Relaxed structures from a DFT study of Se on O's site in TiO2 (I41/amd)

They can include metastable forms and reference structures, such as a clean host or a free molecule. Learned potentials proposed many of the starting structures, and made any amorphous part.

A periodic cell (O47SeTi24, charge +3, net moment 1 μB), relaxed in HSE06:
72
Lattice="0 0 9.58 -7.5551 7.5551 0 -9.4438 -1.8888 4.79" pbc="T T T"
Ti -3.863 2.832 1.19
Ti -7.732 6.317 1.272
O -5.719 2.825 1.621
O -9.475 6.727 1.601
O -11.338 6.604 3.143
O -7.603 2.749 3.179
O -3.818 2.814 3.178
O -7.577 6.516 3.178
Ti -5.638 -0.957 3.579
Ti -5.699 2.806 3.597
Ti -9.48 2.911 3.571
Ti -9.489 6.666 3.605
O -5.692 0.922 4.007
O -1.875 0.963 4.007
O -13.22 4.723 4.005
O -9.456 4.731 3.986
O -5.689 4.692 4.003
O -9.513 0.8 4.198
O -5.443 -0.951 5.572
O -13.252 2.832 5.573
O -5.707 2.826 5.577
O -9.467 2.936 5.581
O -9.499 6.648 5.559
Se -8.064 -0.978 5.845
Ti -5.548 0.946 5.966
Ti -1.896 1.006 5.981
Ti -13.069 4.686 5.964
Ti -5.655 4.678 5.989
Ti -9.414 4.844 6.012
Ti -9.626 1.243 6.057
O -7.633 0.907 6.305
O -15.179 4.763 6.284
O -11.397 0.934 6.405
O -3.768 1.032 6.394
O -11.3 4.671 6.412
O -7.562 4.763 6.418
O -5.709 0.937 7.903
O -1.904 0.935 7.95
O -13.261 4.701 7.905
O -9.478 1.026 7.968
O -5.695 4.749 7.969
O -9.446 4.777 7.97
Ti -7.582 0.943 8.396
Ti -11.399 0.964 8.409
Ti -3.8 0.965 8.39
Ti -15.121 4.675 8.431
Ti -11.346 4.724 8.405
Ti -7.556 4.677 8.361
O -7.578 -0.962 8.74
O -11.376 2.847 8.806
O -7.557 2.829 8.771
O -3.828 2.839 8.795
O -11.377 6.617 8.778
O -7.606 6.694 8.958
O -7.585 0.915 10.315
O -3.824 0.961 10.335
O -15.11 4.706 10.323
O -11.358 0.964 10.358
O -7.641 4.614 10.38
O -11.313 4.733 10.358
Ti -7.503 -0.987 10.74
Ti -11.378 6.632 10.73
Ti -7.596 2.721 10.81
Ti -11.362 2.856 10.782
O -5.654 -0.936 11.146
O -9.457 -0.939 11.178
O -13.244 2.842 11.199
O -9.477 2.806 11.213
O -7.53 -0.981 12.628
O -11.349 2.806 12.769
Ti -9.455 -0.961 13.041
Ti -13.245 2.833 13.176

A periodic cell (O47SeTi24, charge +2), relaxed in HSE06:
72
Lattice="0 0 9.58 -7.5551 7.5551 0 -9.4438 -1.8888 4.79" pbc="T T T"
Se -1.083 0.827 0.916
Ti -3.798 2.888 1.219
Ti -7.346 6.309 1.236
O -9.37 6.764 1.527
O -5.678 2.87 1.635
O -11.29 6.633 3.123
O -7.583 2.725 3.192
O -3.799 2.772 3.193
O -7.521 6.515 3.162
Ti -9.443 3.041 3.545
Ti -5.652 -0.955 3.598
Ti -5.679 2.81 3.6
Ti -9.421 6.731 3.604
O -1.849 1 3.939
O -9.436 4.782 3.918
O -5.668 0.921 4.008
O -13.141 4.722 3.993
O -5.625 4.698 4.002
O -9.451 0.512 4.441
O -13.331 2.86 5.542
O -9.352 2.959 5.503
O -9.453 6.647 5.509
O -5.658 -0.956 5.556
O -5.705 2.819 5.567
Ti -5.663 0.928 5.973
Ti -1.939 1.038 5.959
Ti -13.134 4.721 5.968
Ti -5.613 4.68 5.977
Ti -9.404 4.842 6.024
Ti -9.411 1.268 6.143
O -3.809 0.999 6.349
O -7.563 0.932 6.44
O -11.292 4.731 6.394
O -15.049 4.755 6.393
O -7.525 4.765 6.399
O -11.385 1.363 6.491
O -1.926 0.851 7.81
O -5.629 4.614 7.943
O -9.417 4.742 7.94
O -5.649 0.918 7.957
O -9.446 1.015 8.033
O -13.189 4.727 7.956
Ti -7.508 4.618 8.337
Ti -7.527 0.894 8.38
Ti -3.787 0.979 8.365
Ti -11.375 1.055 8.379
Ti -15.066 4.697 8.41
Ti -11.323 4.771 8.398
O -7.558 -0.975 8.791
O -7.512 2.777 8.791
O -3.685 2.834 8.811
O -11.341 2.897 8.845
O -7.359 6.498 8.814
O -11.325 6.638 8.8
O -15.083 4.692 10.349
O -7.536 0.89 10.366
O -11.347 0.981 10.366
O -3.854 0.98 10.366
O -7.609 4.586 10.353
O -11.271 4.765 10.379
Ti -7.568 -0.997 10.761
Ti -7.54 2.704 10.8
Ti -11.311 2.876 10.791
Ti -11.438 6.644 10.762
O -9.434 -0.965 11.148
O -5.67 -0.958 11.177
O -9.433 2.824 11.194
O -13.188 2.869 11.197
O -7.536 -1.005 12.733
O -11.293 2.789 12.784
Ti -9.42 -1.153 13.048
Ti -13.204 2.826 13.169

A periodic cell (O47SeTi24), relaxed in HSE06:
72
Lattice="0 0 9.58 -7.5551 7.5551 0 -9.4438 -1.8888 4.79" pbc="T T T"
Ti -3.76 2.867 1.21
Ti -7.451 6.322 1.288
O -5.667 2.82 1.62
O -9.529 6.252 1.679
O -3.804 2.76 3.2
O -7.567 2.868 3.152
O -7.537 6.485 3.202
O -11.369 6.703 3.199
Ti -9.461 2.818 3.549
Ti -5.681 -0.935 3.582
Ti -5.681 2.827 3.583
Ti -9.484 6.58 3.558
O -5.721 0.947 4.016
O -9.356 0.989 4.033
O -1.841 0.963 3.955
O -13.195 4.733 3.989
O -5.616 4.705 4.01
O -9.486 4.752 4.016
O -13.338 2.863 5.542
O -9.442 2.966 5.535
O -5.693 -0.947 5.564
O -5.703 2.824 5.573
O -9.484 6.646 5.559
Se -10.213 -0.942 5.825
Ti -1.885 0.988 5.935
Ti -5.615 0.934 5.978
Ti -13.189 4.725 5.966
Ti -5.653 4.681 5.982
Ti -9.448 4.832 5.985
Ti -9.339 1.239 6.089
O -7.537 0.962 6.411
O -3.789 0.968 6.37
O -15.103 4.718 6.403
O -11.344 4.74 6.4
O -7.556 4.77 6.392
O -11.413 1.33 6.476
O -1.909 0.944 7.865
O -13.224 4.733 7.949
O -5.664 4.681 7.946
O -5.642 0.903 7.963
O -9.429 1.05 7.993
O -9.452 4.721 7.963
Ti -7.56 4.735 8.338
Ti -7.524 0.947 8.39
Ti -3.756 0.947 8.394
Ti -11.364 0.974 8.365
Ti -15.095 4.719 8.406
Ti -11.348 4.725 8.389
O -7.575 -0.964 8.789
O -7.501 2.792 8.772
O -3.742 2.832 8.815
O -11.346 2.858 8.815
O -11.293 6.616 8.817
O -7.466 6.568 8.821
O -11.366 0.959 10.344
O -7.579 4.588 10.313
O -11.454 4.706 10.347
O -7.547 0.908 10.357
O -3.731 0.947 10.379
O -15.097 4.702 10.358
Ti -7.551 -0.993 10.768
Ti -7.539 2.742 10.777
Ti -11.348 2.846 10.773
Ti -11.328 6.587 10.792
O -9.444 -0.941 11.141
O -5.679 -0.953 11.196
O -13.232 2.807 11.194
O -9.457 2.813 11.177
O -7.573 -0.963 12.742
O -11.345 2.83 12.753
Ti -9.441 -0.942 13.116
Ti -13.237 2.832 13.169

A periodic cell (O47SeTi24, charge +1, net moment 1 μB), relaxed in HSE06:
72
Lattice="0 0 9.58 -7.5551 7.5551 0 -9.4438 -1.8888 4.79" pbc="T T T"
Ti -3.785 2.888 1.208
Ti -7.388 6.304 1.278
O -5.681 2.842 1.621
O -9.451 6.512 1.59
O -7.569 2.81 3.162
O -3.806 2.76 3.193
O -7.521 6.463 3.19
O -11.335 6.659 3.159
Ti -5.665 -0.941 3.585
Ti -9.456 2.791 3.563
Ti -5.684 2.82 3.592
Ti -9.46 6.589 3.584
O -5.7 0.934 4.011
O -1.848 0.967 3.961
O -13.178 4.73 3.985
O -9.478 4.738 3.979
O -5.61 4.696 4.01
O -9.407 0.9 4.139
O -13.343 2.869 5.54
O -9.482 6.647 5.534
O -5.673 -0.949 5.557
O -5.728 2.823 5.577
O -9.377 2.961 5.551
Se -10.316 -1.011 5.824
Ti -1.933 1.009 5.937
Ti -5.665 0.929 5.973
Ti -13.165 4.729 5.964
Ti -5.647 4.683 5.979
Ti -9.436 4.838 5.98
Ti -9.411 1.269 6.131
O -7.585 0.912 6.415
O -3.814 0.98 6.362
O -15.076 4.747 6.401
O -11.325 4.726 6.398
O -7.553 4.788 6.39
O -11.409 1.341 6.479
O -1.921 0.909 7.854
O -9.439 4.735 7.948
O -5.657 4.66 7.943
O -5.66 0.917 7.954
O -9.451 1.046 8.014
O -13.205 4.729 7.954
Ti -7.549 4.688 8.332
Ti -7.532 0.926 8.382
Ti -11.385 0.988 8.386
Ti -3.775 0.967 8.37
Ti -15.074 4.71 8.414
Ti -11.332 4.735 8.394
O -7.581 -0.972 8.793
O -7.513 2.786 8.768
O -3.739 2.837 8.808
O -11.353 2.873 8.833
O -11.331 6.629 8.804
O -7.424 6.557 8.817
O -7.615 4.587 10.321
O -7.549 0.904 10.354
O -11.377 0.968 10.354
O -3.765 0.977 10.368
O -15.089 4.708 10.358
O -11.346 4.742 10.374
Ti -7.554 -0.988 10.763
Ti -7.548 2.73 10.779
Ti -11.338 2.87 10.784
Ti -11.381 6.633 10.761
O -9.453 -0.949 11.165
O -5.676 -0.939 11.182
O -13.222 2.842 11.192
O -9.456 2.777 11.201
O -7.566 -0.967 12.739
O -11.329 2.81 12.768
Ti -9.444 -1.025 13.076
Ti -13.232 2.835 13.163

A periodic cell (O47SeTi24, charge +6), relaxed in DD-RSH-CAM:
72
Lattice="0 0 9.58 -7.5551 7.5551 0 -9.4438 -1.8888 4.79" pbc="T T T"
Ti -3.836 2.752 1.191
Ti -7.691 6.207 1.289
O -5.715 2.722 1.648
O -9.448 6.655 1.599
O -7.539 6.557 3.138
O -7.608 2.689 3.17
O -3.82 2.813 3.18
O -11.308 6.649 3.178
Ti -5.571 -0.977 3.534
Ti -9.476 3.078 3.533
Ti -5.667 2.745 3.564
Ti -9.427 6.74 3.587
O -9.416 4.8 3.939
O -1.84 0.997 4.009
O -5.715 4.654 4.018
O -5.626 0.892 4.112
O -13.113 4.765 4.102
O -9.522 0.514 4.407
O -9.482 2.972 5.5
O -9.451 6.662 5.527
O -13.246 2.775 5.573
O -5.68 2.898 5.611
O -6.06 -0.958 5.796
Ti -1.936 1.009 5.967
Ti -5.559 1.154 6.017
Ti -9.649 1.299 6.043
Ti -13.074 4.499 5.996
Ti -5.648 4.761 6.041
Ti -9.429 4.884 6.016
Se -7.683 -0.965 6.315
O -7.596 0.91 6.334
O -15.109 4.689 6.347
O -3.802 0.906 6.379
O -11.407 0.98 6.43
O -11.311 4.779 6.41
O -7.546 4.812 6.442
O -1.963 0.89 7.929
O -9.461 1.036 7.918
O -5.699 1.045 7.932
O -13.216 4.587 7.942
O -9.432 4.797 7.948
O -7.535 -0.96 7.99
O -5.68 4.8 7.966
Ti -7.557 4.725 8.347
Ti -3.833 0.927 8.408
Ti -11.391 0.995 8.409
Ti -7.579 1.12 8.37
Ti -15.058 4.501 8.388
Ti -11.333 4.733 8.42
O -11.317 2.849 8.825
O -3.803 2.834 8.802
O -7.57 2.865 8.771
O -11.421 6.603 8.82
O -7.59 6.683 9.046
O -7.581 0.779 10.212
O -15.094 4.847 10.223
O -3.796 0.929 10.338
O -11.413 0.96 10.364
O -7.598 4.538 10.411
O -11.311 4.731 10.367
Ti -11.348 2.84 10.773
Ti -11.325 6.589 10.754
Ti -7.601 2.658 10.856
Ti -7.56 -0.983 10.986
O -9.477 -0.931 11.221
O -9.462 2.794 11.197
O -13.241 2.89 11.221
O -5.659 -0.949 11.263
O -7.57 -1.02 12.771
O -11.326 2.814 12.764
Ti -9.589 -1.038 13.065
Ti -13.202 2.792 13.16

A periodic cell (O47SeTi24, charge +5, net moment 1 μB), relaxed in DD-RSH-CAM:
72
Lattice="0 0 9.58 -7.5551 7.5551 0 -9.4438 -1.8888 4.79" pbc="T T T"
Ti -3.842 2.76 1.182
Ti -7.694 6.233 1.251
O -5.706 2.772 1.64
O -9.454 6.634 1.585
O -7.533 6.604 3.114
O -11.328 6.655 3.129
O -7.607 2.734 3.168
O -3.814 2.81 3.17
Ti -5.638 -0.958 3.446
Ti -9.482 3.089 3.523
Ti -5.675 2.806 3.563
Ti -9.462 6.743 3.561
O -9.426 4.812 3.928
O -1.869 0.993 3.985
O -5.703 4.689 4.006
O -5.643 0.887 4.079
O -13.149 4.771 4.071
O -9.523 0.56 4.383
O -9.483 2.985 5.5
O -9.459 6.665 5.515
O -13.254 2.785 5.562
O -5.705 2.872 5.579
O -6.018 -0.956 5.759
Se -7.711 -0.959 5.985
Ti -1.915 1.005 5.963
Ti -5.559 1.134 5.988
Ti -9.639 1.315 6.041
Ti -13.087 4.513 5.976
Ti -5.662 4.748 6.014
Ti -9.427 4.891 6.02
O -7.596 0.874 6.29
O -15.116 4.736 6.304
O -3.798 0.931 6.363
O -11.399 1.004 6.42
O -7.564 4.744 6.423
O -11.323 4.776 6.395
O -1.932 0.925 7.89
O -9.441 0.977 7.908
O -5.71 0.977 7.912
O -13.244 4.644 7.922
O -9.442 4.788 7.941
O -5.691 4.77 7.964
Ti -7.558 4.578 8.33
Ti -7.568 0.92 8.424
Ti -3.799 0.939 8.376
Ti -11.391 0.987 8.397
Ti -15.093 4.64 8.435
Ti -11.355 4.736 8.398
O -7.573 2.802 8.747
O -7.53 -0.97 8.779
O -11.327 2.849 8.801
O -3.812 2.834 8.79
O -11.383 6.613 8.789
O -7.593 6.779 9.061
O -7.598 0.907 10.318
O -3.782 0.94 10.318
O -11.376 0.965 10.344
O -15.115 4.705 10.327
O -11.345 4.732 10.339
O -7.582 4.566 10.351
Ti -7.566 -0.986 10.748
Ti -11.334 6.596 10.725
Ti -7.596 2.693 10.842
Ti -11.352 2.842 10.762
O -9.461 -0.946 11.154
O -5.666 -0.945 11.173
O -13.238 2.843 11.216
O -9.473 2.86 11.195
O -7.553 -0.984 12.676
O -11.333 2.823 12.756
Ti -9.49 -1.004 13.019
Ti -13.221 2.804 13.141

A periodic cell (O47SeTi24, charge +4), relaxed in DD-RSH-CAM:
72
Lattice="0 0 9.58 -7.5551 7.5551 0 -9.4438 -1.8888 4.79" pbc="T T T"
Ti -3.893 2.851 1.191
Ti -7.755 6.329 1.299
O -5.723 2.812 1.641
O -9.479 6.671 1.605
O -11.338 6.623 3.137
O -7.608 2.754 3.174
O -3.821 2.821 3.177
O -7.555 6.516 3.158
Ti -5.645 -0.958 3.555
Ti -5.712 2.798 3.607
Ti -9.482 2.968 3.566
Ti -9.503 6.672 3.609
O -5.699 0.918 4.016
O -1.881 0.967 3.992
O -13.206 4.729 4.007
O -9.458 4.74 3.99
O -5.689 4.685 4.03
O -9.493 0.698 4.259
O -5.517 -0.957 5.547
O -9.481 6.637 5.536
O -5.752 2.8 5.582
O -13.31 2.857 5.573
O -9.412 2.915 5.566
Se -8.115 -0.981 5.666
Ti -1.911 1 5.938
Ti -5.515 0.925 5.959
Ti -13.033 4.702 5.964
Ti -5.654 4.655 5.995
Ti -9.392 4.835 6.026
Ti -9.677 1.234 6.061
O -7.595 0.543 6.367
O -11.418 1.003 6.412
O -3.77 0.989 6.386
O -11.282 4.689 6.415
O -7.554 4.765 6.439
O -15.111 5.059 6.364
O -1.923 0.938 7.911
O -9.457 1.028 7.932
O -5.719 0.985 7.894
O -13.248 4.666 7.903
O -5.692 4.747 7.968
O -9.435 4.79 7.968
Ti -11.421 0.992 8.416
Ti -3.815 0.98 8.404
Ti -11.341 4.728 8.416
Ti -7.544 4.656 8.374
Ti -7.58 0.919 8.451
Ti -15.093 4.677 8.473
O -7.576 -0.965 8.765
O -7.575 2.834 8.79
O -11.354 2.851 8.819
O -3.821 2.85 8.818
O -11.386 6.625 8.789
O -7.576 6.743 8.999
O -7.584 0.92 10.322
O -11.367 0.965 10.34
O -3.806 0.968 10.326
O -15.088 4.699 10.33
O -11.336 4.734 10.345
O -7.566 4.637 10.383
Ti -7.49 -0.991 10.741
Ti -11.384 6.637 10.722
Ti -7.6 2.743 10.817
Ti -11.366 2.857 10.787
O -9.48 -0.946 11.128
O -5.645 -0.929 11.142
O -13.243 2.823 11.216
O -9.474 2.839 11.219
O -7.537 -0.984 12.578
O -11.34 2.805 12.767
Ti -9.51 -0.979 12.956
Ti -13.248 2.844 13.178

A periodic cell (O47SeTi24, charge +3, net moment 1 μB), relaxed in DD-RSH-CAM:
72
Lattice="0 0 9.58 -7.5551 7.5551 0 -9.4438 -1.8888 4.79" pbc="T T T"
Ti -3.859 2.832 1.191
Ti -7.732 6.308 1.267
O -5.714 2.819 1.631
O -9.479 6.684 1.612
O -11.341 6.618 3.137
O -7.604 2.762 3.17
O -3.818 2.817 3.169
O -7.577 6.521 3.169
Ti -5.637 -0.953 3.579
Ti -5.697 2.808 3.597
Ti -9.485 2.926 3.565
Ti -9.489 6.667 3.602
O -5.697 0.928 4.016
O -1.881 0.963 4.013
O -13.224 4.724 4.012
O -9.462 4.737 3.993
O -5.69 4.695 4.016
O -9.514 0.789 4.215
O -9.483 6.644 5.549
O -5.444 -0.948 5.551
O -13.248 2.833 5.562
O -5.697 2.826 5.567
O -9.472 2.939 5.564
Se -8.049 -0.984 5.845
Ti -5.542 0.949 5.964
Ti -1.896 1.002 5.979
Ti -13.066 4.689 5.961
Ti -5.654 4.678 5.989
Ti -9.415 4.841 6.011
Ti -9.624 1.251 6.055
O -7.635 0.909 6.321
O -15.183 4.769 6.296
O -11.396 0.949 6.418
O -3.766 1.022 6.4
O -11.302 4.684 6.419
O -7.564 4.751 6.428
O -5.71 0.936 7.893
O -1.907 0.937 7.937
O -13.266 4.701 7.892
O -9.479 1.027 7.961
O -5.696 4.746 7.96
O -9.449 4.768 7.96
Ti -7.584 0.94 8.397
Ti -11.399 0.966 8.41
Ti -3.797 0.965 8.391
Ti -15.125 4.677 8.435
Ti -11.351 4.723 8.404
Ti -7.559 4.664 8.357
O -7.58 -0.961 8.759
O -11.378 2.848 8.817
O -7.559 2.825 8.78
O -3.828 2.839 8.807
O -11.375 6.616 8.791
O -7.613 6.698 8.968
O -7.581 0.917 10.311
O -11.356 0.962 10.348
O -3.81 0.958 10.326
O -15.11 4.706 10.318
O -11.329 4.729 10.344
O -7.624 4.609 10.366
Ti -7.503 -0.985 10.743
Ti -11.38 6.628 10.732
Ti -7.591 2.722 10.811
Ti -11.365 2.853 10.781
O -9.458 -0.94 11.185
O -5.654 -0.94 11.153
O -13.244 2.837 11.21
O -9.477 2.811 11.222
O -7.531 -0.973 12.62
O -11.35 2.815 12.757
Ti -9.453 -0.962 13.04
Ti -13.248 2.835 13.176

A periodic cell (O47SeTi24, charge +2), relaxed in DD-RSH-CAM:
72
Lattice="0 0 9.58 -7.5551 7.5551 0 -9.4438 -1.8888 4.79" pbc="T T T"
Se -1.075 0.789 0.936
Ti -3.802 2.894 1.216
Ti -7.339 6.293 1.245
O -9.379 6.741 1.545
O -5.678 2.852 1.643
O -11.293 6.644 3.114
O -7.581 2.755 3.178
O -3.796 2.79 3.183
O -7.516 6.518 3.155
Ti -9.438 3.083 3.526
Ti -5.659 -0.955 3.598
Ti -5.671 2.81 3.601
Ti -9.423 6.737 3.605
O -9.437 4.806 3.925
O -5.677 0.924 4.015
O -1.859 1.001 3.956
O -13.148 4.724 4.004
O -5.627 4.699 4.013
O -9.434 0.455 4.481
O -5.669 -0.951 5.546
O -13.304 2.86 5.536
O -9.38 2.96 5.471
O -9.446 6.653 5.507
O -5.686 2.824 5.557
Ti -5.664 0.937 5.971
Ti -1.94 1.039 5.966
Ti -13.138 4.728 5.966
Ti -5.615 4.685 5.977
Ti -9.411 4.841 6.019
Ti -9.412 1.277 6.134
O -3.81 0.993 6.361
O -15.046 4.725 6.405
O -11.296 4.747 6.404
O -7.53 4.746 6.405
O -7.562 0.964 6.453
O -11.381 1.328 6.496
O -1.923 0.873 7.814
O -5.648 0.912 7.947
O -5.625 4.626 7.933
O -13.184 4.732 7.947
O -9.414 4.738 7.923
O -9.444 1.015 8.015
Ti -7.501 4.611 8.332
Ti -7.526 0.895 8.381
Ti -3.788 0.974 8.366
Ti -11.369 1.052 8.381
Ti -15.06 4.697 8.415
Ti -11.322 4.77 8.397
O -7.558 -0.976 8.8
O -7.508 2.771 8.799
O -3.701 2.836 8.818
O -11.339 2.893 8.847
O -7.366 6.481 8.822
O -11.318 6.637 8.808
O -7.59 4.579 10.343
O -15.082 4.696 10.341
O -7.551 0.893 10.36
O -11.341 0.984 10.36
O -3.842 0.98 10.353
O -11.291 4.767 10.365
Ti -7.57 -0.99 10.761
Ti -7.542 2.707 10.795
Ti -11.32 2.875 10.783
Ti -11.449 6.643 10.759
O -9.436 -0.974 11.164
O -5.675 -0.948 11.186
O -9.438 2.846 11.195
O -13.19 2.861 11.207
O -7.538 -1.017 12.72
O -11.288 2.807 12.768
Ti -9.422 -1.171 13.054
Ti -13.199 2.825 13.169

A periodic cell (O47SeTi24), relaxed in DD-RSH-CAM:
72
Lattice="0 0 9.58 -7.5551 7.5551 0 -9.4438 -1.8888 4.79" pbc="T T T"
Ti -3.764 2.869 1.21
Ti -7.455 6.309 1.294
O -5.668 2.822 1.629
O -9.532 6.272 1.69
O -7.562 2.861 3.142
O -3.805 2.773 3.19
O -7.535 6.482 3.193
O -11.373 6.689 3.19
Ti -9.457 2.821 3.546
Ti -5.682 -0.937 3.586
Ti -5.676 2.825 3.585
Ti -9.486 6.579 3.558
O -5.712 0.945 4.026
O -9.367 1.001 4.037
O -1.855 0.964 3.967
O -13.208 4.732 4.003
O -5.624 4.703 4.022
O -9.484 4.758 4.021
O -13.312 2.861 5.532
O -9.45 2.972 5.527
O -5.704 -0.945 5.559
O -5.687 2.827 5.564
O -9.475 6.647 5.551
Se -10.175 -0.943 5.82
Ti -1.893 0.986 5.936
Ti -5.622 0.938 5.98
Ti -13.195 4.727 5.969
Ti -5.654 4.685 5.982
Ti -9.453 4.832 5.982
Ti -9.344 1.254 6.093
O -7.539 0.992 6.424
O -3.793 0.961 6.382
O -15.103 4.683 6.417
O -11.347 4.751 6.408
O -7.558 4.762 6.402
O -11.412 1.307 6.486
O -1.905 0.947 7.859
O -13.222 4.732 7.943
O -9.45 4.722 7.947
O -5.661 4.679 7.937
O -5.639 0.904 7.955
O -9.427 1.056 7.985
Ti -7.556 4.73 8.337
Ti -7.521 0.946 8.39
Ti -3.754 0.944 8.395
Ti -11.365 0.977 8.365
Ti -15.094 4.712 8.406
Ti -11.345 4.725 8.386
O -7.574 -0.968 8.798
O -7.503 2.786 8.784
O -3.747 2.831 8.823
O -11.351 2.857 8.821
O -11.299 6.614 8.825
O -7.472 6.556 8.825
O -7.541 0.908 10.348
O -11.367 0.961 10.338
O -7.582 4.584 10.307
O -15.101 4.705 10.349
O -11.434 4.709 10.336
O -3.731 0.948 10.366
Ti -7.551 -0.988 10.764
Ti -7.542 2.743 10.776
Ti -11.351 2.845 10.77
Ti -11.332 6.585 10.79
O -9.446 -0.94 11.149
O -5.68 -0.959 11.206
O -13.232 2.817 11.201
O -9.459 2.808 11.188
O -7.574 -0.956 12.729
O -11.344 2.837 12.739
Ti -9.438 -0.942 13.109
Ti -13.233 2.832 13.167

A periodic cell (O47SeTi24, charge +1, net moment 1 μB), relaxed in DD-RSH-CAM:
72
Lattice="0 0 9.58 -7.5551 7.5551 0 -9.4438 -1.8888 4.79" pbc="T T T"
Ti -3.788 2.888 1.206
Ti -7.382 6.285 1.281
O -5.677 2.839 1.631
O -9.453 6.502 1.602
O -7.566 2.811 3.154
O -3.806 2.779 3.184
O -7.52 6.461 3.18
O -11.336 6.646 3.151
Ti -5.667 -0.944 3.589
Ti -9.454 2.796 3.561
Ti -5.679 2.821 3.593
Ti -9.46 6.592 3.591
O -5.692 0.934 4.02
O -1.863 0.97 3.974
O -13.19 4.732 4.001
O -9.471 4.743 3.99
O -5.618 4.699 4.024
O -9.404 0.918 4.134
O -5.687 -0.948 5.549
O -13.313 2.865 5.531
O -9.41 2.968 5.542
O -9.47 6.647 5.527
O -5.708 2.823 5.565
Se -10.294 -1.025 5.832
Ti -1.936 1.008 5.94
Ti -5.665 0.934 5.974
Ti -13.164 4.729 5.967
Ti -5.645 4.684 5.981
Ti -9.438 4.836 5.982
Ti -9.416 1.272 6.114
O -7.582 0.938 6.422
O -3.812 0.971 6.372
O -15.071 4.712 6.413
O -11.327 4.747 6.409
O -7.551 4.77 6.401
O -11.409 1.312 6.486
O -5.664 0.915 7.943
O -1.924 0.92 7.851
O -13.204 4.732 7.949
O -9.439 4.741 7.939
O -5.655 4.664 7.935
O -9.455 1.048 7.998
Ti -7.547 4.69 8.329
Ti -7.539 0.931 8.376
Ti -11.382 0.994 8.386
Ti -3.779 0.965 8.372
Ti -15.074 4.709 8.419
Ti -11.332 4.738 8.394
O -7.583 -0.971 8.799
O -7.518 2.784 8.779
O -3.749 2.838 8.814
O -11.354 2.874 8.841
O -11.333 6.63 8.816
O -7.43 6.554 8.821
O -7.551 0.903 10.344
O -11.373 0.968 10.349
O -7.608 4.577 10.312
O -15.093 4.708 10.35
O -3.767 0.973 10.354
O -11.341 4.742 10.361
Ti -7.559 -0.983 10.762
Ti -7.546 2.727 10.78
Ti -11.339 2.866 10.783
Ti -11.39 6.63 10.761
O -9.454 -0.951 11.169
O -5.677 -0.941 11.192
O -13.219 2.845 11.2
O -9.454 2.782 11.212
O -7.565 -0.963 12.728
O -11.33 2.818 12.754
Ti -9.444 -1.018 13.068
Ti -13.229 2.835 13.163

A periodic cell (O47SeTi24, charge +4), relaxed in r2SCAN:
72
Lattice="0 0 9.58 -7.5551 7.5551 0 -9.4438 -1.8888 4.79" pbc="T T T"
Ti -3.893 2.844 1.195
Ti -7.73 6.356 1.306
O -5.73 2.8 1.622
O -9.466 6.727 1.585
O -11.338 6.611 3.148
O -7.609 2.725 3.19
O -3.826 2.81 3.2
O -7.555 6.511 3.195
Ti -5.646 -0.964 3.554
Ti -5.72 2.788 3.607
Ti -9.479 2.921 3.584
Ti -9.499 6.664 3.61
O -5.707 0.909 4.003
O -1.867 0.965 3.966
O -13.202 4.722 3.99
O -9.459 4.725 3.973
O -5.691 4.677 4.002
O -9.476 0.735 4.216
O -5.52 -0.962 5.576
O -5.803 2.798 5.606
O -13.348 2.851 5.597
O -9.366 2.909 5.601
O -9.516 6.643 5.556
Se -8.125 -0.972 5.661
Ti -1.917 1 5.933
Ti -5.541 0.93 5.97
Ti -13.049 4.689 5.971
Ti -5.66 4.657 5.996
Ti -9.394 4.833 6.023
Ti -9.653 1.215 6.071
O -7.601 0.587 6.354
O -11.414 0.988 6.387
O -3.777 1.009 6.371
O -11.28 4.647 6.398
O -7.551 4.806 6.422
O -15.118 5.031 6.352
O -1.919 0.942 7.926
O -5.719 0.991 7.92
O -13.241 4.659 7.927
O -9.462 1.018 7.964
O -9.434 4.821 7.991
O -5.688 4.759 7.986
Ti -7.582 0.931 8.449
Ti -11.418 0.986 8.412
Ti -3.815 0.979 8.398
Ti -11.337 4.728 8.415
Ti -7.543 4.689 8.383
Ti -15.092 4.668 8.47
O -7.57 -0.965 8.73
O -11.341 2.849 8.798
O -7.586 2.848 8.764
O -3.824 2.847 8.797
O -11.396 6.626 8.758
O -7.556 6.752 8.981
O -7.596 0.919 10.342
O -3.803 0.968 10.347
O -11.365 0.968 10.361
O -7.547 4.649 10.408
O -15.082 4.697 10.352
O -11.318 4.737 10.373
Ti -7.488 -0.991 10.725
Ti -11.37 6.64 10.718
Ti -7.607 2.747 10.814
Ti -11.36 2.859 10.791
O -9.471 -0.952 11.086
O -5.644 -0.917 11.12
O -13.243 2.817 11.191
O -9.476 2.842 11.203
O -7.541 -0.989 12.598
O -11.342 2.772 12.794
Ti -9.502 -0.967 12.938
Ti -13.25 2.837 13.179
